Ti2CuAl (P21/m)

The starting structure is that of TiCu (P4/nmm), with 1/2 of the Cu replaced by Al in one ordered arrangement.

The geometry is from r2SCAN (VASP, 500 eV cutoff) under symmetry constraints. Single-point runs followed with AM05 (VASP). Values from the machine-learned potential PET-MAD-S 1.6 follow a separate relaxation.

Computing times, on virtual CPUs of a shared Intel Xeon server
Method | k-points | One run
r2SCAN (VASP) | 8×14×5 | not given
r2SCAN (GPAW) | 8×14×5 | 4.8 min on 8 CPUs
AM05 (VASP) | 8×14×5 | not given
PET-MAD-S 1.6 | n/a | under 1 s on 1 CPU
One run is the wall time to compute the 8-atom cell from scratch, at fixed geometry with those k-points, plus any analysis of its bands, orbitals and charges, which differs between methods.

The density of states is a broadened average over interpolated bands, and can be 20% or more from the value at the Fermi level itself. The k-mesh alone can make changes of about 3% in the density of states, so its trend here is hardly resolved.

The crystal is monoclinic (P21/m). Its primitive cell in extended XYZ format, in Å:
8
Lattice="5.6562 0 -0.0067 0 -2.8807 0 -2.901 0 -7.4565" pbc="T T T"
Al 0.79 -2.161 -6.724
Al 1.966 -0.72 -0.739
Ti 0.658 -2.161 -2.758
Ti 2.097 -0.72 -4.705
Ti 3.501 -2.161 -2.666
Ti -0.746 -0.72 -4.797
Cu -2.234 -2.161 -6.609
Cu 4.989 -0.72 -0.854

At 0 K, PET-MAD-S 1.6 finds no imaginary vibration in a supercell of 64 atoms.

Property | r2SCAN | PET-MAD-S 1.6 | AM05
Formation energy (eV/atom) | −0.219 | −0.203 | n/a
Volume per atom (Å³) | 15.19 | 15.19 | n/a
Bulk modulus (GPa) | n/a | 109 | n/a
Density of states at E_F (states/eV per atom) | 0.69 | n/a | 0.75

It has no band gap in r2SCAN, and the states at the Fermi level are mainly Ti d. The force field EAM disagrees on the bulk modulus, giving 74 GPa.